Relaxed structures: ZrZn2

Hydrostatic pressure was applied to ZrZn2. The atoms and the lattice relaxed at each pressure.

ZrZn2 (Fd-3m), relaxed in LDA (Quantum ESPRESSO):
{"group": "Fd-3m", "origin": 2, "cell": {"a": 7.186}, "sites": [["Zn", "16c", 0, 0, 0], ["Zr", "8b", 0.125, 0.125, 0.625]]}

ZrZn2 (Fd-3m), relaxed in optB88-vdW (SIESTA):
{"group": "Fd-3m", "origin": 2, "cell": {"a": 7.327}, "sites": [["Zn", "16c", 0, 0, 0], ["Zr", "8b", 0.125, 0.125, 0.625]]}

ZrZn2 (Fd-3m), at 2.5 GPa, relaxed in PBEsol (VASP):
{"group": "Fd-3m", "origin": 2, "cell": {"a": 7.237}, "sites": [["Zn", "16c", 0, 0, 0], ["Zr", "8b", 0.125, 0.125, 0.625]]}

ZrZn2 (Fd-3m), at 2.5 GPa, relaxed in LDA (Quantum ESPRESSO):
{"group": "Fd-3m", "origin": 2, "cell": {"a": 7.142}, "sites": [["Zn", "16c", 0, 0, 0], ["Zr", "8b", 0.125, 0.125, 0.625]]}

ZrZn2 (Fd-3m), at 2.5 GPa, relaxed in optB88-vdW (SIESTA):
{"group": "Fd-3m", "origin": 2, "cell": {"a": 7.282}, "sites": [["Zn", "16c", 0, 0, 0], ["Zr", "8b", 0.125, 0.125, 0.625]]}

ZrZn2 (Fd-3m), at 5 GPa, relaxed in PBEsol (VASP):
{"group": "Fd-3m", "origin": 2, "cell": {"a": 7.192}, "sites": [["Zn", "16c", 0, 0, 0], ["Zr", "8b", 0.125, 0.125, 0.625]]}

ZrZn2 (Fd-3m), at 5 GPa, relaxed in LDA (Quantum ESPRESSO):
{"group": "Fd-3m", "origin": 2, "cell": {"a": 7.101}, "sites": [["Zn", "16c", 0, 0, 0], ["Zr", "8b", 0.125, 0.125, 0.625]]}

ZrZn2 (Fd-3m), at 5 GPa, relaxed in optB88-vdW (SIESTA):
{"group": "Fd-3m", "origin": 2, "cell": {"a": 7.234}, "sites": [["Zn", "16c", 0, 0, 0], ["Zr", "8b", 0.125, 0.125, 0.625]]}

ZrZn2 (Fd-3m), at 7.5 GPa, relaxed in PBEsol (VASP):
{"group": "Fd-3m", "origin": 2, "cell": {"a": 7.15}, "sites": [["Zn", "16c", 0, 0, 0], ["Zr", "8b", 0.125, 0.125, 0.625]]}

ZrZn2 (Fd-3m), at 7.5 GPa, relaxed in LDA (Quantum ESPRESSO):
{"group": "Fd-3m", "origin": 2, "cell": {"a": 7.064}, "sites": [["Zn", "16c", 0, 0, 0], ["Zr", "8b", 0.125, 0.125, 0.625]]}

ZrZn2 (Fd-3m), at 7.5 GPa, relaxed in optB88-vdW (SIESTA):
{"group": "Fd-3m", "origin": 2, "cell": {"a": 7.189}, "sites": [["Zn", "16c", 0, 0, 0], ["Zr", "8b", 0.125, 0.125, 0.625]]}
